Relaxed structures: W2Mo2STe7

Biaxial strain was applied to a sheet of W2Mo2STe7 in its plane. Positive strain is tensile. Only the atoms relaxed in the strained cells.

A sheet of W2Mo2STe7, relaxed in PBE+D3(BJ) (VASP):
12
Lattice="3.3988 0 0 0 6.2807 0 0 0 23.5391" pbc="T T F"
Te 0 3.232 6.416
Te 1.699 0.158 7.016
W 1.699 2.609 8.415
Mo 0 4.838 8.606
Te 0 1.018 10.004
S 1.699 4.22 10.187
Te 1.699 2.14 12.956
Te 0 5.21 13.527
Mo 0 2.774 14.944
W 1.699 0.501 15.122
Te 1.699 4.343 16.537
Te 0 1.136 17.123

A sheet of W2Mo2STe7, +0.75% biaxial strain in its plane, relaxed in PBE+D3(BJ) (VASP):
12
Lattice="3.4238 0 0 0 6.3283 0 0 0 23.5391" pbc="T T F"
Te 0 3.262 6.466
Te 1.712 0.165 7.072
W 1.712 2.639 8.457
Mo 0 4.879 8.648
Te 0 1.034 10.024
S 1.712 4.259 10.219
Te 1.712 2.149 12.927
Te 0 5.246 13.504
Mo 0 2.789 14.903
W 1.712 0.498 15.079
Te 1.712 4.367 16.481
Te 0 1.136 17.071

A sheet of W2Mo2STe7, +1.5% biaxial strain in its plane, relaxed in PBE+D3(BJ) (VASP):
12
Lattice="3.4493 0 0 0 6.3754 0 0 0 23.5391" pbc="T T F"
Te 0 3.291 6.513
Te 1.725 0.171 7.123
W 1.725 2.67 8.495
Mo 0 4.919 8.686
Te 0 1.051 10.041
S 1.725 4.297 10.246
Te 1.725 2.157 12.902
Te 0 5.282 13.485
Mo 0 2.803 14.865
W 1.725 0.496 15.041
Te 1.725 4.391 16.43
Te 0 1.136 17.024

A sheet of W2Mo2STe7, +2.25% biaxial strain in its plane, relaxed in PBE+D3(BJ) (VASP):
12
Lattice="3.4748 0 0 0 6.4225 0 0 0 23.5391" pbc="T T F"
Te 0 3.319 6.549
Te 1.737 0.177 7.163
W 1.737 2.698 8.522
Mo 0 4.957 8.713
Te 0 1.066 10.051
S 1.737 4.334 10.264
Te 1.737 2.168 12.886
Te 0 5.32 13.474
Mo 0 2.819 14.839
W 1.737 0.495 15.013
Te 1.737 4.416 16.39
Te 0 1.137 16.987
